Relaxed structures: HfTiTaN3

In HfTiTaN3, every Ti atom was replaced by Al, V, Cr or Zr. Each began in the structure of HfTiTaN3, and the atoms and the lattice relaxed within its symmetry.

HfCrTaN3 (P3m1), held on the lattice of HfTiTaN3, spin-polarized, relaxed in LDA (VASP):
{"group": "P3m1", "cell": {"a": 3.072, "c": 7.496}, "sites": [["Cr", "1a", 0, 0, 0.9971], ["Hf", "1b", "1/3", "2/3", 0.6773], ["N", "1a", 0, 0, 0.4975], ["N", "1b", "1/3", "2/3", 0.1512], ["N", "1c", "2/3", "1/3", 0.8539], ["Ta", "1c", "2/3", "1/3", 0.323]]}
